Relaxed structures: TaSiC2

One point defect at a time was put into TaSiC2: C vacancy (site 3 of 8); C vacancy (site 6 of 8). The perfect cell has 48 atoms. Its lattice was held, and the atoms relaxed.

TaSiC2 (R3m), relaxed in r2SCAN:
{"group": "R3m", "cell": {"a": 3.213, "c": 65.776}, "sites": [["C", "3a", 0, 0, 0.0951], ["C", "3a", 0, 0, 0.2618], ["C", "3a", 0, 0, 0.3452], ["C", "3a", 0, 0, 0.4662], ["C", "3a", 0, 0, 0.5483], ["C", "3a", 0, 0, 0.7241], ["C", "3a", 0, 0, 0.8446], ["C", "3a", 0, 0, 0.9663], ["Si", "3a", 0, 0, 0.1242], ["Si", "3a", 0, 0, 0.2911], ["Si", "3a", 0, 0, 0.7528], ["Si", "3a", 0, 0, 0.8746], ["Ta", "3a", 0, 0, 0.3767], ["Ta", "3a", 0, 0, 0.4988], ["Ta", "3a", 0, 0, 0.5819], ["Ta", "3a", 0, 0, 0.9993]]}

TaSiC2 (R3m), relaxed in PBEsol:
{"group": "R3m", "cell": {"a": 3.199, "c": 65.729}, "sites": [["C", "3a", 0, 0, 0.0338], ["C", "3a", 0, 0, 0.1553], ["C", "3a", 0, 0, 0.276], ["C", "3a", 0, 0, 0.4515], ["C", "3a", 0, 0, 0.5338], ["C", "3a", 0, 0, 0.6547], ["C", "3a", 0, 0, 0.7382], ["C", "3a", 0, 0, 0.9049], ["Si", "3a", 0, 0, 0.1254], ["Si", "3a", 0, 0, 0.2472], ["Si", "3a", 0, 0, 0.7087], ["Si", "3a", 0, 0, 0.8758], ["Ta", "3a", 0, 0, 0.0009], ["Ta", "3a", 0, 0, 0.4182], ["Ta", "3a", 0, 0, 0.5014], ["Ta", "3a", 0, 0, 0.6233]]}

A neutral C vacancy (site 3 of 8) in TaSiC2 (R3m), 48-atom cell, relaxed in r2SCAN:
47
Lattice="-4.8197 2.7826 0 -4.8197 -2.7826 0 1.6066 0.9275 21.9253" pbc="T T T"
C -4.813 -0.934 0.744
C -1.609 -0.918 0.744
C -3.224 1.849 0.742
Ta -4.848 -0.909 2.808
Ta -6.425 1.821 2.808
Ta -3.181 1.874 2.807
C -3.229 -1.844 3.741
C -4.799 0.939 3.74
C -1.605 0.908 3.741
Si -3.336 -1.784 5.555
Si -1.606 0.786 5.555
Si -4.698 0.998 5.554
C -3.213 0 6.24
C 0.001 0 6.24
Si -3.213 0 8.141
Si 0 0 8.141
C -4.775 -0.953 8.718
C -1.607 -0.876 8.718
C -3.257 1.83 8.718
Si -6.426 0 8.756
Ta -4.858 -0.904 10.901
Ta -6.425 1.81 10.901
Ta -3.176 1.876 10.901
C -3.228 -1.847 11.746
C -4.805 0.936 11.749
C -1.607 0.91 11.746
Si -3.219 -1.852 13.695
Si -4.814 0.931 13.706
Si -1.607 0.921 13.695
C -4.823 -0.928 14.174
C -6.428 1.853 14.174
C -3.209 1.858 14.174
Ta -4.82 -0.919 16.358
Ta -6.419 1.85 16.358
Ta -3.22 1.851 16.358
C -6.433 -0.004 17.223
C -3.206 -0.004 17.222
C 0 0.008 17.222
Si -6.425 0.001 19.145
Si -3.215 0.001 19.144
Si -4.82 2.781 19.144
C -3.213 -1.855 19.688
C -4.82 0.928 19.697
C -1.607 0.927 19.688
Ta -3.215 -1.856 21.85
Ta -4.821 0.927 21.877
Ta -1.608 0.926 21.85

A neutral C vacancy (site 3 of 8) in TaSiC2 (R3m), 48-atom cell, relaxed in PBEsol:
47
Lattice="-4.7986 2.7705 0 -4.7986 -2.7705 0 1.5996 0.9235 21.9098" pbc="T T T"
C -3.218 1.836 0.747
C -4.789 -0.934 0.752
C -1.604 -0.91 0.752
Ta -4.82 -0.907 2.805
Ta -6.395 1.821 2.805
Ta -3.17 1.864 2.802
C -3.208 -1.838 3.737
C -4.78 0.934 3.735
C -1.597 0.911 3.737
Si -3.305 -1.785 5.557
Si -1.599 0.801 5.557
Si -4.694 0.984 5.556
C -3.199 0.001 6.235
C 0.001 0 6.235
Si -3.2 0 8.135
Si 0 0 8.135
C -4.756 -0.949 8.708
C -1.6 -0.874 8.708
Si -6.399 0 8.736
C -3.243 1.822 8.709
Ta -4.831 -0.904 10.883
Ta -6.398 1.81 10.883
Ta -3.168 1.865 10.883
C -3.213 -1.839 11.74
C -4.785 0.931 11.741
C -1.599 0.907 11.74
Si -3.204 -1.844 13.685
Si -4.793 0.927 13.689
Si -1.6 0.917 13.685
C -4.801 -0.922 14.174
C -6.398 1.844 14.174
C -3.196 1.849 14.174
Ta -4.798 -0.926 16.344
Ta -1.601 -0.922 16.344
Ta -3.197 1.848 16.344
C -6.396 0.001 17.209
C -3.201 0.002 17.21
C -4.798 2.768 17.21
Si -6.394 0.002 19.142
Si -3.203 0.002 19.142
Si -4.799 2.766 19.142
C -3.199 -1.847 19.67
C -4.799 0.923 19.69
C -1.6 0.924 19.67
Ta -3.204 -1.849 21.818
Ta -1.603 0.92 21.818
Ta -4.802 0.922 21.864

A neutral C vacancy (site 6 of 8) in TaSiC2 (R3m), 48-atom cell, relaxed in r2SCAN:
47
Lattice="-4.8197 2.7826 0 -4.8197 -2.7826 0 1.6066 0.9275 21.9253" pbc="T T T"
Ta -4.821 -2.567 0.089
Ta -6.24 -0.109 0.089
Ta -3.399 -0.107 0.087
C -6.427 1.854 0.583
C -3.214 1.855 0.583
Ta -4.82 -0.928 2.693
Ta -1.606 -0.928 2.736
Ta -3.213 1.855 2.736
C -3.222 -1.85 3.696
C -4.819 0.917 3.696
C -1.598 0.933 3.695
Si -3.213 -1.855 5.59
Si -4.82 0.928 5.59
Si -1.607 0.927 5.59
C -6.426 0 6.198
C -3.213 0 6.199
C 0 0 6.198
Si -6.426 0 8.118
Si -3.213 0 8.121
Si 0 0 8.118
C -4.821 -0.928 8.713
C -6.425 1.854 8.713
C -3.213 1.856 8.713
Ta -4.814 -0.924 10.867
Ta -1.612 -0.924 10.867
Ta -3.213 1.848 10.867
C -8.033 0.922 11.701
C -4.825 0.93 11.701
C -1.601 0.931 11.7
Si -3.213 -1.855 13.704
Si -4.82 0.928 13.704
Si -1.606 0.928 13.704
C -4.819 -0.927 14.179
C -1.607 -0.927 14.179
C -3.213 1.855 14.179
Ta -4.813 -0.924 16.408
Ta -1.613 -0.924 16.408
Ta -3.213 1.848 16.408
C -6.426 0 17.297
C -3.213 0 17.266
C 0 0 17.297
Si -6.426 0 19.255
Si 0 0 19.255
Si -3.213 0 19.403
C -8.033 0.915 19.798
C -4.83 0.934 19.798
C -1.595 0.934 19.797

A neutral C vacancy (site 6 of 8) in TaSiC2 (R3m), 48-atom cell, relaxed in PBEsol:
47
Lattice="-4.7986 2.7705 0 -4.7986 -2.7705 0 1.5996 0.9235 21.9098" pbc="T T T"
Ta -4.799 -2.55 0.084
Ta -6.207 -0.111 0.084
Ta -3.389 -0.11 0.083
C -1.6 -0.924 0.574
C -3.2 1.847 0.574
Ta -4.799 -0.924 2.671
Ta -1.6 -0.924 2.718
Ta -3.199 1.847 2.718
C -3.212 -1.84 3.681
C -4.799 0.909 3.681
C -1.588 0.93 3.681
Si -3.199 -1.847 5.582
Si -4.799 0.924 5.582
Si -1.6 0.923 5.582
C -6.398 0 6.186
C -3.199 0 6.187
C 0 0 6.186
Si -6.398 0 8.111
Si -3.2 0 8.112
Si 0 0 8.111
C -4.799 -0.924 8.705
C -1.599 -0.924 8.705
C -3.199 1.847 8.705
Ta -4.796 -0.922 10.851
Ta -1.602 -0.922 10.852
Ta -3.199 1.844 10.852
C -7.998 0.921 11.701
C -4.801 0.925 11.701
C -1.597 0.925 11.701
Si -3.199 -1.847 13.698
Si -4.798 0.924 13.698
Si -1.599 0.924 13.698
C -4.798 -0.923 14.188
C -1.6 -0.923 14.188
C -3.199 1.846 14.188
Ta -4.793 -0.92 16.398
Ta -1.605 -0.92 16.399
Ta -3.199 1.841 16.399
C -6.398 0 17.294
C -3.199 0 17.269
C 0 0 17.294
Si -6.398 0 19.258
Si 0 0 19.258
Si -3.199 0 19.378
C -7.998 0.914 19.795
C -4.807 0.928 19.795
C -1.591 0.928 19.794
